Relaxed structures: Sn3Ge3N8

One point defect at a time was put into Sn3Ge3N8: N vacancy (next to 3 Sn); N vacancy (next to 3 Ge); Ge-on-Sn antisite. The perfect cell has 28 atoms. Its lattice was held, and the atoms relaxed.

A neutral N vacancy (next to 3 Ge) in Sn3Ge3N8 (R3), 28-atom cell, spin-polarized, relaxed in PBE (VASP):
{"group": "R3", "cell": {"a": 10.184, "c": 12.623}, "sites": [["Ge", "9b", 0.1611, 0.4528, 0.7094], ["Ge", "9b", 0.1706, 0.4601, 0.2109], ["N", "3a", 0, 0, 0.2546], ["N", "3a", 0, 0, 0.5248], ["N", "3a", 0, 0, 0.7831], ["N", "9b", 0.1388, 0.3343, 0.5851], ["N", "9b", 0.1417, 0.3493, 0.0844], ["N", "9b", 0.1555, 0.809, 0.3165], ["N", "9b", 0.1584, 0.8174, 0.818], ["Sn", "9b", 0.1715, 0.723, 0.4584], ["Sn", "9b", 0.1721, 0.7198, 0.9555]]}

A neutral Ge-on-Sn antisite in Sn3Ge3N8 (R3), 28-atom cell, relaxed in PBE (VASP):
28
Lattice="0 -5.88 4.2078 -5.0922 2.94 4.2078 -5.0922 -2.94 -4.2078" pbc="T T T"
N -5.114 -2.931 -3.881
N -4.997 -2.834 -0.729
Sn -4.502 -4.778 -0.566
Ge -3.773 -1.498 -0.554
Sn -6.96 -2.439 -0.522
Ge -6.351 -7.309 0.532
Ge -0.7 -1.826 0.5
Ge -8.308 0.357 0.618
N -2.577 -1.79 0.919
N -5.424 -5.737 1.026
N -7.386 -1.229 1.097
Sn -4.468 0.99 1.534
Sn -1.936 -5.482 1.618
Sn -8.833 -4.442 1.558
N -10.032 -2.77 1.866
N -2.477 1.245 1.89
N -2.873 -7.272 2.024
N -5.097 -2.965 2.444
Ge -3.197 -2.553 2.603
Ge -5.716 -4.812 2.668
Ge -6.352 -1.49 2.69
N -2.294 -4.137 3.147
N -5.417 0.089 3.144
N -7.557 -4.769 3.206
N -4.804 -5.833 3.95
N -7.59 -1.775 4.022
N -2.757 -1.343 3.956
N -5.088 -2.985 5.523
